Relaxed structures: MnFePtNi9

In MnFePtNi9, every Ni atom was replaced by Co or Pd. Each began in the structure of MnFePtNi9, and the atoms and the lattice relaxed within its symmetry.

MnFePtNi9 (P3m1), spin-polarized, relaxed in PBE (VASP):
{"group": "P3m1", "cell": {"a": 5.082, "c": 6.229}, "sites": [["Fe", "1b", "1/3", "2/3", 0.6726], ["Mn", "1a", 0, 0, 0.9991], ["Ni", "3d", 0.0038, 0.5019, 0.9936], ["Ni", "3d", 0.1678, 0.3357, 0.3366], ["Ni", "3d", 0.3318, 0.1659, 0.6695], ["Pt", "1c", "2/3", "1/3", 0.3295]]}

MnFePtCo9 (P3m1), spin-polarized, relaxed in PBE (VASP):
{"group": "P3m1", "cell": {"a": 5.081, "c": 6.23}, "sites": [["Co", "3d", 0.0036, 0.5018, 0.995], ["Co", "3d", 0.1691, 0.3381, 0.3374], ["Co", "3d", 0.3331, 0.1665, 0.6677], ["Fe", "1b", "1/3", "2/3", 0.6683], ["Mn", "1a", 0, 0, 0.002], ["Pt", "1c", "2/3", "1/3", 0.3296]]}

MnFePtPd9 (P3m1), spin-polarized, relaxed in PBE (VASP):
{"group": "P3m1", "cell": {"a": 5.543, "c": 6.796}, "sites": [["Fe", "1b", "1/3", "2/3", 0.6766], ["Mn", "1a", 0, 0, 0.9971], ["Pd", "3d", 0.0025, 0.5013, 0.9959], ["Pd", "3d", 0.1675, 0.335, 0.3352], ["Pd", "3d", 0.3327, 0.1664, 0.6677], ["Pt", "1c", "2/3", "1/3", 0.3298]]}

MnFePtPd9 (P3m1), held on the lattice of MnFePtNi9, spin-polarized, relaxed in PBE (VASP):
{"group": "P3m1", "cell": {"a": 5.082, "c": 6.229}, "sites": [["Fe", "1b", "1/3", "2/3", 0.6691], ["Mn", "1a", 0, 0, 0.9999], ["Pd", "3d", 0.0036, 0.5018, 0.9951], ["Pd", "3d", 0.1669, 0.3339, 0.3341], ["Pd", "3d", 0.3304, 0.1652, 0.6705], ["Pt", "1c", "2/3", "1/3", 0.332]]}
